Orthorhombic Na2TeO4 from first principles

Na2TeO4 was built from Na2SO4 (Fddd) by replacing S by Te.

How was it computed?
VASP relaxed the cell in PBE, with PBE PAW potentials (O, Na_pv, Te), a 520 eV cutoff, Gaussian smearing of 0.02 eV. That geometry also served for the hybrid PBE0@PBE (GPAW) and r2SCAN (VASP). A copy was also relaxed with the machine-learned potential SevenNet-l3i5.

Computing times, on virtual CPUs of a shared server
Method | k-points | One run
PBE (VASP) | 5×5×5 | not given
r2SCAN (VASP) | 5×5×5 | not given
PBE0@PBE (GPAW) | 3×3×3 | 7.1 min on 4 CPUs
SevenNet-l3i5 | n/a | under 1 s on 1 CPU
One run is the wall time to compute the 14-atom cell from scratch, at fixed geometry with those k-points, plus any analysis of its bands, orbitals and charges, which differs between methods.

Spin-orbit coupling is left out of the properties listed below, though the crystal holds Te.

Where are the atoms?
Orthorhombic, Fddd (No. 70, origin choice 1), with a = 6.483 Å, b = 10.821 Å, c = 12.949 Å
O 32h (0.340, 0.1067, 0.0774)
Na 16f (0, 0.1831, 0)
Te 8b (0, 0, 1/2)

Na has 6 O at 2.35 to 2.69 Å; Te has 4 O at 1.85 Å.

What does the calculation predict?
Band gap (eV): PBE gives 2.28, PBE0@PBE gives 4.79, r2SCAN gives 2.85
Formation energy (eV/atom): PBE gives −1.369, SevenNet-l3i5 gives −1.359
Volume per atom (Å³): PBE gives 16.22, SevenNet-l3i5 gives 16.17
Mean static permittivity: PBE gives 8.5
Bulk modulus (GPa): PBE gives 32, SevenNet-l3i5 gives 29
Harmonic-mean electron mass (m_e): PBE gives 0.519
Mean electronic permittivity: PBE gives 2.74
Shear modulus (GPa): PBE gives 15, SevenNet-l3i5 gives 13
Debye temperature from elasticity (K): PBE gives 275, SevenNet-l3i5 gives 252
Highest TO phonon at Γ (cm⁻¹): PBE gives 777, SevenNet-l3i5 gives 769

In PBE the gap is indirect; the valence edge is mainly O p.

What is known of its stability?
At 0 K, PBE finds no imaginary vibration at the zone centre.